Relaxed structures: Mg5Pd

In Mg5Pd, one Pd atom in 12 was replaced by Ni or Pt. All runs used one cell of 72 atoms, in which the atoms and the lattice relaxed.

Mg5Pd (P31m), relaxed in HISS:
{"group": "P31m", "cell": {"a": 5.321, "c": 4.827}, "sites": [["Mg", "2b", "1/3", "2/3", 0.0001], ["Mg", "3c", 0, 0.6858, 0.5001], ["Pd", "1a", 0, 0, 0.9996]]}

Mg5Pd (P31m), relaxed in HSE06:
{"group": "P31m", "cell": {"a": 5.314, "c": 4.82}, "sites": [["Mg", "2b", "1/3", "2/3", 0.0001], ["Mg", "3c", 0, 0.6859, 0.5001], ["Pd", "1a", 0, 0, 0.9996]]}

Ni substituting for Pd in Mg5Pd (P31m), 1 in 12, relaxed in r2SCAN:
{"group": "R3m", "cell": {"a": 18.306, "c": 14.435}, "sites": [["Mg", "9b", 0.052, 0.104, 0.5015], ["Mg", "9b", 0.052, 0.104, 0.8318], ["Mg", "9b", 0.0523, 0.1047, 0.1666], ["Mg", "9b", 0.219, 0.438, 0.167], ["Mg", "9b", 0.219, 0.438, 0.4996], ["Mg", "9b", 0.2191, 0.4381, 0.8333], ["Mg", "18c", 0.0001, 0.1658, 0.6666], ["Mg", "18c", 0.0001, 0.1665, 0.9996], ["Mg", "18c", 0.0001, 0.1665, 0.3336], ["Mg", "18c", 0.0003, 0.3336, 0.3333], ["Mg", "18c", 0.0524, 0.4477, 0.4999], ["Mg", "18c", 0.0524, 0.4477, 0.1668], ["Mg", "18c", 0.0525, 0.4477, 0.8332], ["Ni", "3a", 0, 0, 0.6669], ["Pd", "3a", 0, 0, 0.3338], ["Pd", "3a", 0, 0, 0.9998], ["Pd", "9b", 0.0001, 0.5, 0.0001], ["Pd", "9b", 0.1668, 0.3335, 0.0002], ["Pd", "9b", 0.1668, 0.3336, 0.6667]]}

Ni substituting for Pd in Mg5Pd (P31m), 1 in 12, relaxed in PBEsol:
{"group": "R3m", "cell": {"a": 18.257, "c": 14.372}, "sites": [["Mg", "9b", 0.052, 0.1039, 0.5015], ["Mg", "9b", 0.052, 0.1039, 0.8318], ["Mg", "9b", 0.0523, 0.1046, 0.1666], ["Mg", "9b", 0.2189, 0.4379, 0.167], ["Mg", "9b", 0.219, 0.438, 0.4996], ["Mg", "9b", 0.219, 0.438, 0.8333], ["Mg", "18c", 0, 0.1659, 0.6666], ["Mg", "18c", 0.0001, 0.1665, 0.9996], ["Mg", "18c", 0.0001, 0.1665, 0.3336], ["Mg", "18c", 0.0003, 0.3335, 0.3333], ["Mg", "18c", 0.0523, 0.4478, 0.4999], ["Mg", "18c", 0.0523, 0.4478, 0.1668], ["Mg", "18c", 0.0524, 0.4478, 0.8332], ["Ni", "3a", 0, 0, 0.6669], ["Pd", "3a", 0, 0, 0.3339], ["Pd", "3a", 0, 0, 0.9997], ["Pd", "9b", 0.0001, 0.5001, 0.0001], ["Pd", "9b", 0.1667, 0.3335, 0.0001], ["Pd", "9b", 0.1668, 0.3336, 0.6667]]}

Ni substituting for Pd in Mg5Pd (P31m), 1 in 12, relaxed in HSE06:
{"group": "R3m", "cell": {"a": 18.399, "c": 14.448}, "sites": [["Mg", "9b", 0.052, 0.1041, 0.5015], ["Mg", "9b", 0.052, 0.1041, 0.8318], ["Mg", "9b", 0.0523, 0.1047, 0.1666], ["Mg", "9b", 0.219, 0.438, 0.167], ["Mg", "9b", 0.219, 0.438, 0.4996], ["Mg", "9b", 0.2191, 0.4382, 0.8333], ["Mg", "18c", 0, 0.1658, 0.6667], ["Mg", "18c", 0.0001, 0.1665, 0.9996], ["Mg", "18c", 0.0001, 0.1665, 0.3336], ["Mg", "18c", 0.0003, 0.3335, 0.3333], ["Mg", "18c", 0.0524, 0.4477, 0.4999], ["Mg", "18c", 0.0525, 0.4477, 0.1669], ["Mg", "18c", 0.0525, 0.4477, 0.8332], ["Ni", "3a", 0, 0, 0.6669], ["Pd", "3a", 0, 0, 0.3338], ["Pd", "3a", 0, 0, 0.9998], ["Pd", "9b", 0.0002, 0.5001, 0.0002], ["Pd", "9b", 0.1667, 0.3335, 0.0002], ["Pd", "9b", 0.1668, 0.3337, 0.6667]]}

Pt substituting for Pd in Mg5Pd (P31m), 1 in 12, relaxed in r2SCAN:
{"group": "R3m", "cell": {"a": 18.3, "c": 14.439}, "sites": [["Mg", "9b", 0.052, 0.1039, 0.5012], ["Mg", "9b", 0.052, 0.104, 0.8322], ["Mg", "9b", 0.0523, 0.1046, 0.1665], ["Mg", "9b", 0.2186, 0.4371, 0.5003], ["Mg", "9b", 0.2187, 0.4375, 0.1665], ["Mg", "9b", 0.2189, 0.4378, 0.8332], ["Mg", "18c", 0, 0.1665, 0.9996], ["Mg", "18c", 0.0001, 0.1664, 0.3336], ["Mg", "18c", 0.0007, 0.3338, 0.3333], ["Mg", "18c", 0.0527, 0.4478, 0.8331], ["Mg", "18c", 0.0527, 0.4478, 0.4999], ["Mg", "18c", 0.0531, 0.448, 0.167], ["Mg", "18c", 0.1652, 0.0003, 0.6667], ["Pd", "3a", 0, 0, 0.3339], ["Pd", "3a", 0, 0, 0.9997], ["Pd", "9b", 0, 0.5, 0.6667], ["Pd", "9b", 0.0009, 0.5005, 0.3336], ["Pd", "9b", 0.1669, 0.3337, 0.3334], ["Pt", "3a", 0, 0, 0.667]]}

Pt substituting for Pd in Mg5Pd (P31m), 1 in 12, relaxed in PBEsol:
{"group": "R3m", "cell": {"a": 18.251, "c": 14.378}, "sites": [["Mg", "9b", 0.052, 0.1039, 0.5011], ["Mg", "9b", 0.052, 0.1039, 0.8324], ["Mg", "9b", 0.0523, 0.1045, 0.1665], ["Mg", "9b", 0.2186, 0.4371, 0.5003], ["Mg", "9b", 0.2187, 0.4374, 0.1665], ["Mg", "9b", 0.2189, 0.4377, 0.8333], ["Mg", "18c", 0, 0.1665, 0.9997], ["Mg", "18c", 0, 0.1665, 0.3335], ["Mg", "18c", 0.0006, 0.3337, 0.3333], ["Mg", "18c", 0.0526, 0.4478, 0.8331], ["Mg", "18c", 0.0527, 0.4479, 0.4999], ["Mg", "18c", 0.053, 0.448, 0.1669], ["Mg", "18c", 0.1653, 0.0003, 0.6668], ["Pd", "3a", 0, 0, 0.3338], ["Pd", "3a", 0, 0, 0.9997], ["Pd", "9b", 0, 0.5, 0.6667], ["Pd", "9b", 0.0009, 0.5004, 0.3335], ["Pd", "9b", 0.1668, 0.3336, 0.3334], ["Pt", "3a", 0, 0, 0.6669]]}

Pt substituting for Pd in Mg5Pd (P31m), 1 in 12, relaxed in HISS:
{"group": "R3m", "cell": {"a": 18.41, "c": 14.471}, "sites": [["Mg", "9b", 0.0518, 0.1037, 0.5016], ["Mg", "9b", 0.0519, 0.1038, 0.8319], ["Mg", "9b", 0.0523, 0.1046, 0.1665], ["Mg", "9b", 0.2185, 0.4369, 0.5003], ["Mg", "9b", 0.2187, 0.4373, 0.1665], ["Mg", "9b", 0.2189, 0.4379, 0.8332], ["Mg", "18c", 0, 0.1664, 0.9995], ["Mg", "18c", 0.0001, 0.1663, 0.3336], ["Mg", "18c", 0.001, 0.334, 0.3333], ["Mg", "18c", 0.0529, 0.4478, 0.4999], ["Mg", "18c", 0.0529, 0.4478, 0.833], ["Mg", "18c", 0.0534, 0.4481, 0.1671], ["Mg", "18c", 0.1646, 0.0003, 0.6668], ["Pd", "3a", 0, 0, 0.3337], ["Pd", "3a", 0, 0, 0.9999], ["Pd", "9b", 0.0012, 0.5006, 0.3336], ["Pd", "9b", 0.1667, 0.3334, 0.0001], ["Pd", "9b", 0.1669, 0.3339, 0.3334], ["Pt", "3a", 0, 0, 0.667]]}

Pt substituting for Pd in Mg5Pd (P31m), 1 in 12, relaxed in HSE06:
{"group": "R3m", "cell": {"a": 18.391, "c": 14.451}, "sites": [["Mg", "9b", 0.0519, 0.1038, 0.5014], ["Mg", "9b", 0.0519, 0.1039, 0.8321], ["Mg", "9b", 0.0523, 0.1046, 0.1665], ["Mg", "9b", 0.2185, 0.437, 0.5003], ["Mg", "9b", 0.2187, 0.4374, 0.1665], ["Mg", "9b", 0.2189, 0.4378, 0.8332], ["Mg", "18c", 0, 0.1664, 0.9995], ["Mg", "18c", 0.0001, 0.1663, 0.3336], ["Mg", "18c", 0.0009, 0.3339, 0.3333], ["Mg", "18c", 0.0528, 0.4478, 0.833], ["Mg", "18c", 0.0528, 0.4478, 0.4999], ["Mg", "18c", 0.0533, 0.4481, 0.167], ["Mg", "18c", 0.1649, 0.0003, 0.6668], ["Pd", "3a", 0, 0, 0.3338], ["Pd", "3a", 0, 0, 0.9998], ["Pd", "9b", 0.0011, 0.5006, 0.3336], ["Pd", "9b", 0.1667, 0.3334, 0.0001], ["Pd", "9b", 0.1669, 0.3338, 0.3334], ["Pt", "3a", 0, 0, 0.667]]}
